Crystal record: Hf2Zr2CN3 (P3m1)

The starting structure is that of HfN (P6_3/mmc), with 1/2 of the Hf replaced by Zr and 1/4 of the N replaced by C in one ordered arrangement.

We optimised the atoms and lattice with plane-wave r2SCAN in VASP, keeping the symmetry. For comparison we relaxed it with PBEsol (VASP) and the machine-learned potential MACE-MPA-0.

Computing times, on virtual CPUs of a shared Intel Xeon server
Method | k-points | One run
r2SCAN (VASP) | 13×13×4 | not given
r2SCAN (GPAW) | 13×13×4 | 7.2 min on 8 CPUs
PBEsol (VASP) | 13×13×4 | not given
TPSS (Quantum ESPRESSO) | 13×13×4 | not given
MACE-MPA-0 | n/a | under 1 s on 1 CPU
One run is the wall time to compute the 8-atom cell from scratch, at fixed geometry with those k-points, plus any analysis of its bands, orbitals and charges, which differs between methods.

The formation energy's elemental references include diamond-cubic C. The density of states is a broadened average over interpolated bands, and can be 20% or more from the value at the Fermi level itself. The k-mesh alone can make changes of about 3% in the density of states, so its trend here is hardly resolved.

The crystal is trigonal (P3m1). Its primitive cell in extended XYZ format, in Å:
8
Lattice="1.5919 -2.7573 0 1.5919 2.7573 0 0 0 10.9757" pbc="T T T"
C 0 0 5.522
N 0 0 10.936
N 0 0 8.28
N 0 0 2.695
Zr 1.592 -0.919 1.355
Zr 1.592 0.919 4.156
Hf 1.592 -0.919 6.841
Hf 1.592 0.919 9.605

Property | r2SCAN | PBEsol | MACE-MPA-0
Formation energy (eV/atom) | −1.697 | −1.649 | −1.511
Volume per atom (Å³) | 12.04 | 11.81 | 12.24
Bulk modulus (GPa) | n/a | n/a | 249
Density of states at E_F (states/eV per atom) | 0.25 | 0.26 | n/a
Highest phonon at Γ (cm⁻¹) | n/a | 693 | 631

It has no band gap in r2SCAN, and the states at the Fermi level are mainly Zr d and Hf d.

At 0 K, PBEsol finds no imaginary vibration at the zone centre.